Relaxed structures: YNi5

In YNi5, every Ni atom was replaced by Co or Zn. Each began in the structure of YNi5, and the atoms and the lattice relaxed within its symmetry.

YNi5 (P6/mmm), spin-polarized, relaxed in AM05 (VASP):
{"group": "P6/mmm", "cell": {"a": 4.806, "c": 3.899}, "sites": [["Ni", "2c", "1/3", "2/3", 0], ["Ni", "3g", 0, 0.5, 0.5], ["Y", "1a", 0, 0, 0]]}

YCo5 (P6/mmm), spin-polarized, relaxed in AM05 (VASP):
{"group": "P6/mmm", "cell": {"a": 4.822, "c": 3.894}, "sites": [["Co", "2c", "1/3", "2/3", 0], ["Co", "3g", 0, 0.5, 0.5], ["Y", "1a", 0, 0, 0]]}

YZn5 (P6/mmm), relaxed in PBEsol (Quantum ESPRESSO):
{"group": "P6/mmm", "cell": {"a": 5.209, "c": 4.113}, "sites": [["Y", "1a", 0, 0, 0], ["Zn", "2c", "1/3", "2/3", 0], ["Zn", "3g", 0, 0.5, 0.5]]}

YZn5 (P6/mmm), relaxed in AM05 (VASP):
{"group": "P6/mmm", "cell": {"a": 5.227, "c": 4.128}, "sites": [["Y", "1a", 0, 0, 0], ["Zn", "2c", "1/3", "2/3", 0], ["Zn", "3g", 0, 0.5, 0.5]]}

YZn5 (P6/mmm), held on the lattice of YNi5, relaxed in PBEsol (Quantum ESPRESSO):
{"group": "P6/mmm", "cell": {"a": 4.808, "c": 3.901}, "sites": [["Y", "1a", 0, 0, 0], ["Zn", "2c", "1/3", "2/3", 0], ["Zn", "3g", 0, 0.5, 0.5]]}

YZn5 (P6/mmm), held on the lattice of YNi5, relaxed in AM05 (VASP):
{"group": "P6/mmm", "cell": {"a": 4.806, "c": 3.899}, "sites": [["Y", "1a", 0, 0, 0], ["Zn", "2c", "1/3", "2/3", 0], ["Zn", "3g", 0, 0.5, 0.5]]}
